Relaxed structures: KNb3O8

In KNb3O8, one Nb atom in 12 (4-fold site) was replaced by Zr or Ta. All runs used one cell of 48 atoms, in which the atoms and the lattice relaxed.

KNb3O8 (P21/m), relaxed in r2SCAN:
{"group": "P2_1/m", "cell": {"a": 3.797, "b": 8.956, "c": 10.844, "beta": 100.08}, "sites": [["K", "2e", 0.0159, 0.75, 0.0318], ["Nb", "2e", 0.2422, 0.25, 0.4844], ["Nb", "4f", 0.3682, 0.5589, 0.7364], ["O", "2e", 0.285, 0.75, 0.5699], ["O", "2e", 0.4133, 0.75, 0.8268], ["O", "4f", 0.1573, 0.0926, 0.3144], ["O", "4f", 0.2959, 0.0936, 0.5918], ["O", "4f", 0.4311, 0.0652, 0.8621]]}

KNb3O8 (P21/m), relaxed in r2SCAN+D3(BJ):
{"group": "P2_1/m", "cell": {"a": 3.792, "b": 8.911, "c": 10.762, "beta": 100.14}, "sites": [["K", "2e", 0.0153, 0.75, 0.0311], ["Nb", "2e", 0.2417, 0.25, 0.4835], ["Nb", "4f", 0.369, 0.5583, 0.7382], ["O", "2e", 0.2855, 0.75, 0.571], ["O", "2e", 0.4145, 0.75, 0.8295], ["O", "4f", 0.1565, 0.0922, 0.3128], ["O", "4f", 0.2958, 0.0931, 0.5918], ["O", "4f", 0.4325, 0.0669, 0.8644]]}

Zr substituting for Nb (4-fold site) in KNb3O8 (P21/m), 1 in 12, spin-polarized, relaxed in r2SCAN:
48
Lattice="7.6418 -0.0004 0 0 0 -8.9491 1.9098 10.6953 0" pbc="T T T"
Nb 1.91 2.841 -8.451
Nb 5.731 2.804 -8.449
O 3.812 9.23 -8.358
O 7.651 9.225 -8.354
O 3.813 3.322 -8.106
O 7.65 3.32 -8.105
O 3.832 6.317 -8.115
O 7.63 6.315 -8.115
O 5.729 1.847 -6.712
O 1.912 1.882 -6.712
O 1.91 4.617 -6.712
O 5.731 4.585 -6.712
Nb 3.825 5.173 -6.712
Nb 7.637 5.172 -6.712
K 1.909 10.37 -6.712
K 5.733 10.358 -6.712
O 3.813 3.322 -5.318
O 7.65 3.32 -5.319
O 3.832 6.317 -5.309
O 7.63 6.315 -5.309
O 3.812 9.23 -5.066
O 7.651 9.225 -5.07
Nb 1.91 2.841 -4.973
Nb 5.731 2.804 -4.975
Nb 3.815 7.889 -3.951
Nb 7.648 7.888 -3.95
O 5.731 1.425 -3.883
O 1.91 1.483 -3.88
O 5.731 4.25 -3.67
O 1.91 7.366 -3.68
O 5.731 7.372 -3.678
O 1.91 4.383 -3.644
K 3.812 0.323 -2.237
K 7.651 0.325 -2.237
Nb 1.91 5.545 -2.237
Zr 5.731 5.585 -2.237
O 3.759 6.159 -2.237
O 7.703 6.159 -2.237
O 3.822 8.858 -2.237
O 7.64 8.857 -2.237
O 5.731 4.25 -0.805
O 1.91 4.383 -0.83
O 1.91 7.366 -0.794
O 5.731 7.372 -0.797
O 5.731 1.425 -0.592
O 1.91 1.483 -0.594
Nb 3.815 7.889 -0.524
Nb 7.648 7.888 -0.524

Zr substituting for Nb (4-fold site) in KNb3O8 (P21/m), 1 in 12, spin-polarized, relaxed in PBEsol (doubtful: it relaxed to a cell whose proportions differ from the given one's by over 8%):
48
Lattice="7.6337 -0.0005 0 0 0 -8.926 1.9077 10.6631 0" pbc="T T T"
Nb 1.908 2.84 -8.425
Nb 5.724 2.807 -8.427
O 3.805 9.195 -8.331
O 7.646 9.191 -8.328
O 3.808 3.317 -8.081
O 7.642 3.315 -8.08
O 3.828 6.295 -8.097
O 7.622 6.294 -8.096
O 5.724 1.846 -6.694
O 1.909 1.879 -6.694
O 1.908 4.601 -6.694
O 5.725 4.568 -6.694
Nb 3.822 5.146 -6.694
Nb 7.628 5.144 -6.694
K 1.906 10.314 -6.694
K 5.728 10.298 -6.694
O 3.808 3.317 -5.308
O 7.642 3.315 -5.309
O 3.828 6.295 -5.292
O 7.622 6.294 -5.293
O 3.805 9.195 -5.058
O 7.646 9.191 -5.061
Nb 1.908 2.84 -4.964
Nb 5.724 2.807 -4.962
O 5.723 1.427 -3.868
O 1.908 1.482 -3.866
Nb 3.811 7.855 -3.936
Nb 7.639 7.854 -3.935
O 5.726 4.255 -3.676
O 1.908 7.332 -3.663
O 5.725 7.35 -3.666
O 1.908 4.372 -3.637
K 3.808 0.343 -2.231
K 7.641 0.346 -2.231
Nb 1.908 5.54 -2.231
Zr 5.725 5.567 -2.231
O 3.759 6.142 -2.231
O 7.691 6.142 -2.231
O 3.815 8.832 -2.231
O 7.635 8.831 -2.231
O 5.726 4.255 -0.787
O 1.908 4.372 -0.826
O 1.908 7.332 -0.8
O 5.725 7.35 -0.797
O 5.723 1.427 -0.595
O 1.908 1.482 -0.597
Nb 3.811 7.855 -0.527
Nb 7.639 7.854 -0.528

Zr substituting for Nb (4-fold site) in KNb3O8 (P21/m), 1 in 12, spin-polarized, relaxed in r2SCAN+D3(BJ):
48
Lattice="7.6318 -0.0004 0 0 0 -8.9045 1.9074 10.6099 0" pbc="T T T"
Nb 1.908 2.799 -8.414
Nb 5.724 2.761 -8.412
O 3.805 9.181 -8.3
O 7.642 9.176 -8.296
O 3.808 3.277 -8.068
O 7.64 3.274 -8.067
O 3.828 6.267 -8.079
O 7.619 6.265 -8.079
O 1.911 1.838 -6.678
O 5.72 1.802 -6.678
O 5.724 4.536 -6.678
O 1.908 4.569 -6.678
Nb 3.821 5.122 -6.678
Nb 7.627 5.121 -6.678
K 1.908 10.296 -6.678
K 5.724 10.283 -6.678
O 3.808 3.277 -5.289
O 7.64 3.274 -5.29
O 3.828 6.267 -5.278
O 7.619 6.265 -5.277
O 3.805 9.181 -5.057
O 7.642 9.176 -5.061
Nb 1.908 2.799 -4.942
Nb 5.724 2.761 -4.945
Nb 3.809 7.846 -3.937
Nb 7.637 7.845 -3.936
O 1.909 1.447 -3.845
O 5.724 1.389 -3.847
O 5.724 4.216 -3.656
O 1.908 7.323 -3.665
O 5.723 7.333 -3.663
O 1.907 4.347 -3.631
K 3.807 0.315 -2.226
K 7.641 0.318 -2.226
Nb 1.907 5.511 -2.226
Zr 5.723 5.55 -2.226
O 3.754 6.122 -2.226
O 7.692 6.122 -2.226
O 3.815 8.816 -2.226
O 7.632 8.816 -2.226
O 5.724 4.216 -0.797
O 1.907 4.347 -0.821
O 1.908 7.323 -0.787
O 5.723 7.333 -0.789
O 1.909 1.447 -0.608
O 5.724 1.389 -0.606
Nb 3.809 7.846 -0.515
Nb 7.637 7.845 -0.516

Ta substituting for Nb (4-fold site) in KNb3O8 (P21/m), 1 in 12, relaxed in r2SCAN:
48
Lattice="7.5987 -0.0002 0 0 0 -8.9488 1.8993 10.6747 0" pbc="T T T"
Nb 1.899 2.811 -8.42
Nb 5.699 2.825 -8.432
O 3.808 9.204 -8.367
O 7.59 9.202 -8.367
O 3.794 3.358 -8.118
O 7.604 3.361 -8.12
O 3.796 6.318 -8.112
O 7.602 6.318 -8.113
O 1.899 1.839 -6.712
O 5.699 1.866 -6.712
O 1.9 4.589 -6.712
O 5.699 4.601 -6.712
Nb 3.799 5.168 -6.712
Nb 7.599 5.167 -6.712
K 1.895 10.346 -6.712
K 5.704 10.355 -6.712
O 3.794 3.358 -5.305
O 7.604 3.361 -5.304
O 3.796 6.318 -5.311
O 7.602 6.318 -5.311
O 3.808 9.204 -5.056
O 7.59 9.202 -5.056
Nb 1.899 2.811 -5.003
Nb 5.699 2.825 -4.991
Nb 3.798 7.857 -3.95
Nb 7.6 7.856 -3.95
O 1.898 1.469 -3.893
O 5.7 1.467 -3.897
O 1.899 4.355 -3.637
O 5.699 4.355 -3.641
O 1.899 7.323 -3.647
O 5.699 7.295 -3.635
K 3.802 0.349 -2.237
K 7.596 0.347 -2.237
Nb 1.9 5.497 -2.237
Ta 5.699 5.524 -2.237
O 3.799 6.076 -2.237
O 7.599 6.077 -2.237
O 3.808 8.823 -2.237
O 7.59 8.822 -2.237
O 1.899 4.355 -0.837
O 5.699 4.355 -0.833
O 1.899 7.323 -0.828
O 5.699 7.295 -0.839
O 1.898 1.469 -0.582
O 5.7 1.467 -0.577
Nb 3.798 7.857 -0.524
Nb 7.6 7.856 -0.524

Ta substituting for Nb (4-fold site) in KNb3O8 (P21/m), 1 in 12, relaxed in r2SCAN+D3(BJ):
48
Lattice="7.5891 0 0 0 0 -8.9078 1.8973 10.5855 0" pbc="T T T"
Nb 1.897 2.767 -8.386
Nb 5.692 2.781 -8.4
O 7.581 9.149 -8.311
O 3.803 9.151 -8.311
O 3.789 3.311 -8.083
O 7.594 3.313 -8.083
O 3.792 6.265 -8.078
O 7.592 6.265 -8.079
O 1.896 1.796 -6.681
O 5.693 1.823 -6.681
O 1.898 4.54 -6.681
O 5.691 4.552 -6.681
Nb 3.794 5.114 -6.681
Nb 7.59 5.114 -6.681
K 1.892 10.265 -6.681
K 5.697 10.274 -6.681
O 3.789 3.311 -5.279
O 7.594 3.313 -5.278
O 3.792 6.265 -5.284
O 7.592 6.265 -5.283
O 7.581 9.149 -5.05
O 3.803 9.151 -5.05
Nb 1.897 2.767 -4.976
Nb 5.692 2.781 -4.962
O 1.896 1.431 -3.858
O 5.693 1.431 -3.862
Nb 3.793 7.811 -3.938
Nb 7.591 7.811 -3.938
O 1.898 4.318 -3.624
O 5.691 4.318 -3.626
O 1.897 7.282 -3.632
O 5.692 7.253 -3.621
K 3.797 0.339 -2.227
K 7.587 0.336 -2.227
Nb 1.898 5.463 -2.227
Ta 5.692 5.488 -2.227
O 3.795 6.037 -2.227
O 7.589 6.038 -2.227
O 3.804 8.777 -2.227
O 7.58 8.776 -2.227
O 1.898 4.318 -0.83
O 5.691 4.318 -0.828
O 1.897 7.282 -0.822
O 5.692 7.253 -0.833
O 1.896 1.431 -0.596
O 5.693 1.431 -0.592
Nb 3.793 7.811 -0.516
Nb 7.591 7.811 -0.516
